Computed properties of CdZn4O5 (I-4m2)

This crystal was modelled from MgZn4O5 (I-4m2; itself made from ZnO by substitution) by replacing Mg by Cd.

How was it computed?
VASP relaxed the cell in r2SCAN, with PBE PAW potentials (O, Zn, Cd), a 520 eV cutoff, Gaussian smearing of 0.1 eV. That geometry also served for the hybrid HSE06 (VASP). A copy was also relaxed with PBEsol (VASP).

Computing times, on virtual CPUs of a shared Intel Xeon server
Method | k-points | One run
r2SCAN (VASP) | 10×10×10 | 3.6 min on 8 CPUs
PBEsol (VASP) | 10×10×10 | 2.6 min on 2 CPUs
LAK (VASP) | 10×10×10 | 7.5 min on 4 CPUs
HSE06 (VASP) | 6×6×6 | 36 min on 16 CPUs
One run is the wall time to compute the 10-atom cell from scratch, at fixed geometry with those k-points, plus any analysis of its bands, orbitals and charges, which differs between methods.

Where are the atoms?
The crystal is tetragonal (I-4m2). Its primitive cell in JSON:
{"lattice_angstrom": [[0.0, -3.2805, 0.0], [0.0, 0.0, 3.2805], [-11.7811, -1.6402, -1.6402]], "species": ["O", "O", "O", "O", "O", "Cd", "Zn", "Zn", "Zn", "Zn"], "fractional": [[0.6558, 0.8442, 0.6885], [0.25, 0.25, 0.5], [0.8442, 0.6558, 0.3115], [0.4383, 0.0617, 0.1234], [0.0617, 0.4383, 0.8766], [0.0, 0.0, 0.0], [0.6086, 0.3914, 0.7828], [0.2028, 0.7972, 0.5944], [0.7972, 0.2028, 0.4056], [0.3914, 0.6086, 0.2172]]}

What is known of its stability?
At 0 K, the machine-learned potential SevenNet-0 finds no imaginary vibration in a supercell of 40 atoms.

What does the calculation predict?
Band gap (eV): r2SCAN gives 0.70, HSE06 gives 1.86, PBEsol gives 0.24
Formation energy (eV/atom): r2SCAN gives −1.544, PBEsol gives −1.377
Volume per atom (Å³): r2SCAN gives 12.68, PBEsol gives 12.63
Harmonic-mean electron mass (m_e): r2SCAN gives 0.139

In r2SCAN the gap is direct; the valence edge is mainly O p; the conduction edge is mainly Zn s and O s.